Relaxed structures: CoZn5

In CoZn5, every Co atom was replaced by Fe, Ni or Cu. Each began in the structure of CoZn5, and the atoms and the lattice relaxed within its symmetry.

CoZn5 (R32), relaxed in r2SCAN (our DFT code):
{"group": "R32", "cell": {"a": 4.577, "c": 12.788}, "sites": [["Co", "3a", 0, 0, 0], ["Zn", "6c", 0, 0, 0.3393], ["Zn", "9e", 0, 0.3469, 0.5]]}

CoZn5 (R32), relaxed in PBEsol (our DFT code):
{"group": "R32", "cell": {"a": 4.56, "c": 12.738}, "sites": [["Co", "3a", 0, 0, 0], ["Zn", "6c", 0, 0, 0.3392], ["Zn", "9e", 0, 0.3466, 0.5]]}

CoZn5 (R32), relaxed in N12 (VASP):
{"group": "R32", "cell": {"a": 4.596, "c": 12.814}, "sites": [["Co", "3a", 0, 0, 0], ["Zn", "6c", 0, 0, 0.3395], ["Zn", "9e", 0, 0.3484, 0.5]]}

CoZn5 (R32), relaxed in r2SCAN+rVV10 (our DFT code):
{"group": "R32", "cell": {"a": 4.555, "c": 12.738}, "sites": [["Co", "3a", 0, 0, 0], ["Zn", "6c", 0, 0, 0.3391], ["Zn", "9e", 0, 0.3462, 0.5]]}

CoZn5 (R32), relaxed in HISS (our DFT code):
{"group": "R32", "cell": {"a": 4.581, "c": 12.951}, "sites": [["Co", "3a", 0, 0, 0], ["Zn", "6c", 0, 0, 0.3402], ["Zn", "9e", 0, 0.3484, 0.5]]}

CoZn5 (R32), relaxed in HSE06 (our DFT code):
{"group": "R32", "cell": {"a": 4.615, "c": 12.991}, "sites": [["Co", "3a", 0, 0, 0], ["Zn", "6c", 0, 0, 0.34], ["Zn", "9e", 0, 0.348, 0.5]]}

CoZn5 (R32), relaxed in optB88-vdW (SIESTA):
{"group": "R32", "cell": {"a": 4.587, "c": 12.937}, "sites": [["Co", "3a", 0, 0, 0], ["Zn", "6c", 0, 0, 0.3378], ["Zn", "9e", 0, 0.3413, 0.5]]}

FeZn5 (R32), spin-polarized, not the ground state, relaxed in PBEsol (our DFT code):
{"group": "R32", "cell": {"a": 4.574, "c": 12.892}, "sites": [["Fe", "3a", 0, 0, 0], ["Zn", "6c", 0, 0, 0.3399], ["Zn", "9e", 0, 0.3482, 0.5]]}

FeZn5 (R32), spin-polarized, not the ground state, relaxed in N12 (VASP):
{"group": "R32", "cell": {"a": 4.609, "c": 12.941}, "sites": [["Fe", "3a", 0, 0, 0], ["Zn", "6c", 0, 0, 0.3402], ["Zn", "9e", 0, 0.3517, 0.5]]}

FeZn5 (R32), spin-polarized, not the ground state, relaxed in r2SCAN+rVV10 (our DFT code):
{"group": "R32", "cell": {"a": 4.638, "c": 12.971}, "sites": [["Fe", "3a", 0, 0, 0], ["Zn", "6c", 0, 0, 0.3373], ["Zn", "9e", 0, 0.3446, 0.5]]}

FeZn5 (R32), spin-polarized, not the ground state, relaxed in HSE06 (our DFT code):
{"group": "R32", "cell": {"a": 4.863, "c": 12.839}, "sites": [["Fe", "3a", 0, 0, 0], ["Zn", "6c", 0, 0, 0.3385], ["Zn", "9e", 0, 0.3546, 0.5]]}

NiZn5 (R32), relaxed in r2SCAN (our DFT code):
{"group": "R32", "cell": {"a": 4.62, "c": 12.677}, "sites": [["Ni", "3a", 0, 0, 0], ["Zn", "6c", 0, 0, 0.3377], ["Zn", "9e", 0, 0.3443, 0.5]]}

NiZn5 (R32), relaxed in PBEsol (our DFT code):
{"group": "R32", "cell": {"a": 4.602, "c": 12.627}, "sites": [["Ni", "3a", 0, 0, 0], ["Zn", "6c", 0, 0, 0.3377], ["Zn", "9e", 0, 0.3441, 0.5]]}

NiZn5 (R32), relaxed in N12 (VASP):
{"group": "R32", "cell": {"a": 4.643, "c": 12.687}, "sites": [["Ni", "3a", 0, 0, 0], ["Zn", "6c", 0, 0, 0.3375], ["Zn", "9e", 0, 0.3455, 0.5]]}

NiZn5 (R32), relaxed in r2SCAN+rVV10 (our DFT code):
{"group": "R32", "cell": {"a": 4.596, "c": 12.633}, "sites": [["Ni", "3a", 0, 0, 0], ["Zn", "6c", 0, 0, 0.3376], ["Zn", "9e", 0, 0.3437, 0.5]]}

NiZn5 (R32), relaxed in HSE06 (our DFT code):
{"group": "R32", "cell": {"a": 4.698, "c": 12.763}, "sites": [["Ni", "3a", 0, 0, 0], ["Zn", "6c", 0, 0, 0.3384], ["Zn", "9e", 0, 0.3483, 0.5]]}

CuZn5 (R32), relaxed in PBEsol (our DFT code):
{"group": "R32", "cell": {"a": 4.667, "c": 12.621}, "sites": [["Cu", "3a", 0, 0, 0], ["Zn", "6c", 0, 0, 0.3351], ["Zn", "9e", 0, 0.3394, 0.5]]}

CuZn5 (R32), relaxed in N12 (VASP):
{"group": "R32", "cell": {"a": 4.715, "c": 12.71}, "sites": [["Cu", "3a", 0, 0, 0], ["Zn", "6c", 0, 0, 0.3351], ["Zn", "9e", 0, 0.3401, 0.5]]}

CuZn5 (R32), relaxed in r2SCAN+rVV10 (our DFT code):
{"group": "R32", "cell": {"a": 4.665, "c": 12.619}, "sites": [["Cu", "3a", 0, 0, 0], ["Zn", "6c", 0, 0, 0.335], ["Zn", "9e", 0, 0.3391, 0.5]]}

CuZn5 (R32), relaxed in HISS (our DFT code):
{"group": "R32", "cell": {"a": 4.732, "c": 12.865}, "sites": [["Cu", "3a", 0, 0, 0], ["Zn", "6c", 0, 0, 0.3348], ["Zn", "9e", 0, 0.3386, 0.5]]}

CuZn5 (R32), relaxed in HSE06 (our DFT code):
{"group": "R32", "cell": {"a": 4.76, "c": 12.915}, "sites": [["Cu", "3a", 0, 0, 0], ["Zn", "6c", 0, 0, 0.3349], ["Zn", "9e", 0, 0.3391, 0.5]]}

CuZn5 (R32), relaxed in optB88-vdW (SIESTA):
{"group": "R32", "cell": {"a": 4.689, "c": 12.808}, "sites": [["Cu", "3a", 0, 0, 0], ["Zn", "6c", 0, 0, 0.3337], ["Zn", "9e", 0, 0.3343, 0.5]]}
